Relaxed structures: Ba2SeH2

Hydrostatic pressure was applied to Ba2SeH2. The atoms and the lattice relaxed at each pressure.

Ba2SeH2 (P-3m1), relaxed in mBEEF (VASP):
{"group": "P-3m1", "cell": {"a": 4.639, "c": 7.551}, "sites": [["Ba", "2d", "1/3", "2/3", 0.2559], ["H", "2d", "1/3", "2/3", 0.618], ["Se", "1a", 0, 0, 0]]}

Ba2SeH2 (P-3m1), at 2 GPa, relaxed in r2SCAN (our DFT code):
{"group": "P-3m1", "cell": {"a": 4.502, "c": 7.405}, "sites": [["Ba", "2d", "1/3", "2/3", 0.2601], ["H", "2d", "1/3", "2/3", 0.62], ["Se", "1a", 0, 0, 0]]}

Ba2SeH2 (P-3m1), at 2 GPa, relaxed in PBEsol (VASP):
{"group": "P-3m1", "cell": {"a": 4.435, "c": 7.293}, "sites": [["Ba", "2d", "1/3", "2/3", 0.261], ["H", "2d", "1/3", "2/3", 0.6218], ["Se", "1a", 0, 0, 0]]}

Ba2SeH2 (P-3m1), at 2 GPa, relaxed in LDA (GPAW):
{"group": "P-3m1", "cell": {"a": 4.407, "c": 7.241}, "sites": [["Ba", "2d", "1/3", "2/3", 0.2612], ["H", "2d", "1/3", "2/3", 0.6225], ["Se", "1a", 0, 0, 0]]}

Ba2SeH2 (P-3m1), at 2 GPa, relaxed in r2SCAN+D4 (our DFT code):
{"group": "P-3m1", "cell": {"a": 4.482, "c": 7.394}, "sites": [["Ba", "2d", "1/3", "2/3", 0.2607], ["H", "2d", "1/3", "2/3", 0.6199], ["Se", "1a", 0, 0, 0]]}

Ba2SeH2 (P-3m1), at 2 GPa, relaxed in mBEEF (VASP):
{"group": "P-3m1", "cell": {"a": 4.54, "c": 7.429}, "sites": [["Ba", "2d", "1/3", "2/3", 0.258], ["H", "2d", "1/3", "2/3", 0.6187], ["Se", "1a", 0, 0, 0]]}

Ba2SeH2 (P-3m1), at 2 GPa, relaxed in HSE06 (our DFT code):
{"group": "P-3m1", "cell": {"a": 4.494, "c": 7.384}, "sites": [["Ba", "2d", "1/3", "2/3", 0.2599], ["H", "2d", "1/3", "2/3", 0.6198], ["Se", "1a", 0, 0, 0]]}

Ba2SeH2 (P-3m1), at 4 GPa, relaxed in r2SCAN (our DFT code):
{"group": "P-3m1", "cell": {"a": 4.427, "c": 7.315}, "sites": [["Ba", "2d", "1/3", "2/3", 0.262], ["H", "2d", "1/3", "2/3", 0.6209], ["Se", "1a", 0, 0, 0]]}

Ba2SeH2 (P-3m1), at 4 GPa, relaxed in PBEsol (VASP):
{"group": "P-3m1", "cell": {"a": 4.363, "c": 7.206}, "sites": [["Ba", "2d", "1/3", "2/3", 0.263], ["H", "2d", "1/3", "2/3", 0.6228], ["Se", "1a", 0, 0, 0]]}

Ba2SeH2 (P-3m1), at 4 GPa, relaxed in LDA (GPAW):
{"group": "P-3m1", "cell": {"a": 4.341, "c": 7.156}, "sites": [["Ba", "2d", "1/3", "2/3", 0.2632], ["H", "2d", "1/3", "2/3", 0.6237], ["Se", "1a", 0, 0, 0]]}

Ba2SeH2 (P-3m1), at 4 GPa, relaxed in r2SCAN+D4 (our DFT code):
{"group": "P-3m1", "cell": {"a": 4.408, "c": 7.306}, "sites": [["Ba", "2d", "1/3", "2/3", 0.2626], ["H", "2d", "1/3", "2/3", 0.6207], ["Se", "1a", 0, 0, 0]]}

Ba2SeH2 (P-3m1), at 4 GPa, relaxed in mBEEF (VASP):
{"group": "P-3m1", "cell": {"a": 4.459, "c": 7.33}, "sites": [["Ba", "2d", "1/3", "2/3", 0.26], ["H", "2d", "1/3", "2/3", 0.6194], ["Se", "1a", 0, 0, 0]]}

Ba2SeH2 (P-3m1), at 4 GPa, relaxed in HSE06 (our DFT code):
{"group": "P-3m1", "cell": {"a": 4.418, "c": 7.293}, "sites": [["Ba", "2d", "1/3", "2/3", 0.2618], ["H", "2d", "1/3", "2/3", 0.6206], ["Se", "1a", 0, 0, 0]]}

Ba2SeH2 (P-3m1), at 8 GPa, relaxed in r2SCAN (our DFT code):
{"group": "P-3m1", "cell": {"a": 4.306, "c": 7.169}, "sites": [["Ba", "2d", "1/3", "2/3", 0.2654], ["H", "2d", "1/3", "2/3", 0.6227], ["Se", "1a", 0, 0, 0]]}

Ba2SeH2 (P-3m1), at 8 GPa, relaxed in PBEsol (VASP):
{"group": "P-3m1", "cell": {"a": 4.251, "c": 7.048}, "sites": [["Ba", "2d", "1/3", "2/3", 0.2668], ["H", "2d", "1/3", "2/3", 0.6262], ["Se", "1a", 0, 0, 0]]}

Ba2SeH2 (P-3m1), at 8 GPa, relaxed in LDA (GPAW):
{"group": "P-3m1", "cell": {"a": 4.236, "c": 7.003}, "sites": [["Ba", "2d", "1/3", "2/3", 0.2669], ["H", "2d", "1/3", "2/3", 0.6273], ["Se", "1a", 0, 0, 0]]}

Ba2SeH2 (P-3m1), at 8 GPa, relaxed in r2SCAN+D4 (our DFT code):
{"group": "P-3m1", "cell": {"a": 4.287, "c": 7.165}, "sites": [["Ba", "2d", "1/3", "2/3", 0.2661], ["H", "2d", "1/3", "2/3", 0.6224], ["Se", "1a", 0, 0, 0]]}

Ba2SeH2 (P-3m1), at 8 GPa, relaxed in mBEEF (VASP):
{"group": "P-3m1", "cell": {"a": 4.33, "c": 7.18}, "sites": [["Ba", "2d", "1/3", "2/3", 0.2635], ["H", "2d", "1/3", "2/3", 0.6208], ["Se", "1a", 0, 0, 0]]}

Ba2SeH2 (P-3m1), at 8 GPa, relaxed in HSE06 (our DFT code):
{"group": "P-3m1", "cell": {"a": 4.298, "c": 7.148}, "sites": [["Ba", "2d", "1/3", "2/3", 0.2651], ["H", "2d", "1/3", "2/3", 0.6225], ["Se", "1a", 0, 0, 0]]}
